Computed properties of Zn4SnSiO8 (C2/m)

This crystal was modelled from Cd2SnO4 (Imma) by replacing 50% of the Sn by Si in an ordered pattern, then replacing Cd by Zn.

We optimised the atoms and lattice with plane-wave PBEsol in VASP, keeping the symmetry. We then ran the hybrid HSE06@PBE (GPAW) and LAK (VASP) on the result. For comparison we relaxed it with the machine-learned potential SevenNet-0.

Computing times, on virtual CPUs of a shared server
Method | k-points | One run
PBEsol (VASP) | 7×7×7 | not given
LAK (VASP) | 7×7×7 | not given
HSE06@PBE (GPAW) | 4×4×4 | 18 min on 8 CPUs
SevenNet-0 | n/a | under 1 s on 1 CPU
One run is the wall time to compute the 14-atom cell from scratch, at fixed geometry with those k-points, plus any analysis of its bands, orbitals and charges, which differs between methods.

In LAK, the valence edge lies off the points of symmetry and was only roughly located, which at times puts the hole mass 10% or more off.

Band gap (eV): PBEsol gives 1.29, HSE06@PBE gives 3.24, LAK gives 2.13
Formation energy (eV/atom): PBEsol gives −1.785, SevenNet-0 gives −1.709
Volume per atom (Å³): PBEsol gives 10.73, SevenNet-0 gives 11.16
Bulk modulus (GPa): SevenNet-0 gives 156
Harmonic-mean electron mass (m_e): PBEsol gives 0.247, LAK gives 0.283
Harmonic-mean hole mass (m_e): LAK gives 2.21

In PBEsol the gap is indirect; the valence edge is mainly O p; the conduction edge is mainly O s and Zn s.

At 0 K, SevenNet-0 finds no imaginary vibration at the zone centre.

data_Zn4SnSiO8
_symmetry_space_group_name_H-M 'C2/m'
_symmetry_Int_Tables_number 12
_cell_length_a 10.384
_cell_length_b 5.868
_cell_length_c 5.994
_cell_angle_alpha 90
_cell_angle_beta 124.63
_cell_angle_gamma 90
loop_
_atom_site_label
_atom_site_fract_x
_atom_site_fract_y
_atom_site_fract_z
O1 0.4985 0.2215 0.2236
O2 0.2648 0 0.2866
O3 0.7103 0 0.2158
Zn1 0.858 0 0.1042
Zn2 0.25 0.25 0.5
Si1 0 0.5 0
Sn1 0 0.5 0.5

Si has 6 O at 1.80 to 1.87 Å; Sn has 6 O at 2.01 to 2.10 Å.